Computed properties of Ru7Pb3 (C2/m)

Ru7Pb3 was built from Co7Ga3 (C2/m) by replacing Co by Ru, then replacing Ga by Pb.

How was it computed?
Structure relaxed by r2SCAN in our DFT code. Relaxed separately: the hybrid HSE06 (our DFT code), PBEsol (our DFT code) and the machine-learned potential PET-OMAD-S.

Computing times, on virtual CPUs of a shared AMD EPYC server
Method | k-points | One run
r2SCAN (our DFT code) | 7×7×6 | 2.1 min on 1 CPU
r2SCAN (VASP) | 7×7×6 | not given
PBEsol (our DFT code) | 7×7×6 | 75 s on 1 CPU
r2SCAN+SOC (our DFT code) | 7×7×6 | 3.5 min on 4 CPUs
rMS-RPBEl (VASP) | 7×7×6 | not given
HSE06 (our DFT code) | 7×7×6 | 2.8 min on 8 CPUs
HSE12s (our DFT code) | 7×7×6 | 2.5 min on 8 CPUs
PET-OMAD-S | n/a | under 1 s on 1 CPU
One run is the wall time to compute the 10-atom cell from scratch, at fixed geometry with those k-points, plus any analysis of its bands, orbitals and charges, which differs between methods.

A machine-learned potential finds that this structure, once disturbed, distorts and gains at least 39 meV per atom. HSE06 tends to make a metal's bands too wide and its moments too large, so a GGA is often nearer to measurement. The density of states is a broadened average over interpolated bands, and can be 20% or more from the value at the Fermi level itself.

Where are the atoms?
The crystal is monoclinic (C2/m). Its primitive cell in extended XYZ format, in Å:
10
Lattice="6.563 -2.2969 0.0242 6.563 2.2969 0.0242 -1.3085 0 5.4205" pbc="T T T"
Ru 0 0 0
Ru 1.534 0 4.338
Ru 10.284 0 1.13
Ru 4.477 0 3.231
Ru 7.34 0 2.238
Ru 5.368 0 0.444
Ru 6.45 0 5.025
Pb -0.654 0 2.71
Pb 2.315 0 1.515
Pb 9.503 0 3.954

What is known of its stability?
At 0 K, PBEsol finds it unstable against strain. In r2SCAN it is unstable against its elements.

What does the calculation predict?
Method | Formation energy (eV/atom) | Volume per atom (Å³) | Density of states at E_F (states/eV per atom) | Highest phonon at Γ (cm⁻¹)
r2SCAN | 0.582 | 16.36 | 1.16 | n/a
HSE06 | 0.514 | 16.03 | 0.47 | n/a
PBEsol | 0.601 | 16.09 | 1.23 | 237
PET-OMAD-S | 0.611 | 16.14 | n/a | 217

It has no band gap in r2SCAN, and the states at the Fermi level are mainly Ru d. It has none in HSE06 or HSE12s either.